Relaxed structures: Sr3Cr2O8

A uniaxial stress strained Sr3Cr2O8 along [0001]. Positive strain is tensile. The atoms and the rest of the lattice relaxed, so that the only stress is the imposed one.

Sr3Cr2O8 (R-3m), spin-polarized, relaxed in r2SCAN (VASP):
{"group": "R-3m", "cell": {"a": 5.568, "c": 20.259}, "sites": [["Cr", "6c", 0, 0, 0.4062], ["O", "6c", 0, 0, 0.3226], ["O", "18h", 0.0001, 0.5, 0.2313], ["Sr", "3a", 0, 0, 0], ["Sr", "6c", 0, 0, 0.2032]]}

Sr3Cr2O8 (R-3m), spin-polarized, relaxed in PBEsol (Quantum ESPRESSO):
{"group": "R-3m", "cell": {"a": 5.516, "c": 20.086}, "sites": [["Cr", "6c", 0, 0, 0.406], ["O", "6c", 0, 0, 0.3224], ["O", "18h", 0.0005, 0.5003, 0.7686], ["Sr", "3a", 0, 0, 0], ["Sr", "6c", 0, 0, 0.2032]]}

Sr3Cr2O8 (R-3m), -0.75% uniaxial strain along [0001], spin-polarized, relaxed in r2SCAN (VASP):
{"group": "R-3m", "cell": {"a": 5.584, "c": 20.107}, "sites": [["Cr", "6c", 0, 0, 0.4063], ["O", "6c", 0, 0, 0.3223], ["O", "18h", 0.0005, 0.5003, 0.2313], ["Sr", "3a", 0, 0, 0], ["Sr", "6c", 0, 0, 0.2028]]}

Sr3Cr2O8 (R-3m), -0.75% uniaxial strain along [0001], spin-polarized, relaxed in PBEsol (Quantum ESPRESSO):
{"group": "R-3m", "cell": {"a": 5.532, "c": 19.935}, "sites": [["Cr", "6c", 0, 0, 0.4061], ["O", "6c", 0, 0, 0.322], ["O", "18h", 0.0001, 0.5001, 0.7687], ["Sr", "3a", 0, 0, 0], ["Sr", "6c", 0, 0, 0.2027]]}

Sr3Cr2O8 (R-3m), +0.75% uniaxial strain along [0001], spin-polarized, relaxed in r2SCAN (VASP):
{"group": "R-3m", "cell": {"a": 5.553, "c": 20.41}, "sites": [["Cr", "6c", 0, 0, 0.4061], ["O", "6c", 0, 0, 0.323], ["O", "18h", 0.0003, 0.5001, 0.7686], ["Sr", "3a", 0, 0, 0], ["Sr", "6c", 0, 0, 0.2037]]}

Sr3Cr2O8 (R-3m), +0.75% uniaxial strain along [0001], spin-polarized, relaxed in PBEsol (Quantum ESPRESSO):
{"group": "R-3m", "cell": {"a": 5.5, "c": 20.236}, "sites": [["Cr", "6c", 0, 0, 0.4058], ["O", "6c", 0, 0, 0.3227], ["O", "18h", 0.0009, 0.5004, 0.7686], ["Sr", "3a", 0, 0, 0], ["Sr", "6c", 0, 0, 0.2036]]}

Sr3Cr2O8 (R-3m), +1.5% uniaxial strain along [0001], spin-polarized, relaxed in r2SCAN (VASP):
{"group": "R-3m", "cell": {"a": 5.538, "c": 20.562}, "sites": [["Cr", "6c", 0, 0, 0.4059], ["O", "6c", 0, 0, 0.3233], ["O", "18h", 0.0006, 0.5003, 0.7686], ["Sr", "3a", 0, 0, 0], ["Sr", "6c", 0, 0, 0.2041]]}

Sr3Cr2O8 (R-3m), +1.5% uniaxial strain along [0001], spin-polarized, relaxed in PBEsol (Quantum ESPRESSO):
{"group": "R-3m", "cell": {"a": 5.486, "c": 20.387}, "sites": [["Cr", "6c", 0, 0, 0.4057], ["O", "6c", 0, 0, 0.3231], ["O", "18h", 0.0012, 0.5006, 0.7686], ["Sr", "3a", 0, 0, 0], ["Sr", "6c", 0, 0, 0.2041]]}

Sr3Cr2O8 (R-3m), +1.5% uniaxial strain along [0001], other dimensions held, spin-polarized, relaxed in r2SCAN (VASP):
{"group": "R-3m", "cell": {"a": 5.568, "c": 20.562}, "sites": [["Cr", "6c", 0, 0, 0.406], ["O", "6c", 0, 0, 0.3234], ["O", "18h", 0.0004, 0.5002, 0.2316], ["Sr", "3a", 0, 0, 0], ["Sr", "6c", 0, 0, 0.204]]}

Sr3Cr2O8 (R-3m), +1.5% uniaxial strain along [0001], other dimensions held, spin-polarized, relaxed in PBEsol (Quantum ESPRESSO):
{"group": "R-3m", "cell": {"a": 5.516, "c": 20.387}, "sites": [["Cr", "6c", 0, 0, 0.4057], ["O", "6c", 0, 0, 0.3231], ["O", "18h", 0.0002, 0.5001, 0.7684], ["Sr", "3a", 0, 0, 0], ["Sr", "6c", 0, 0, 0.204]]}
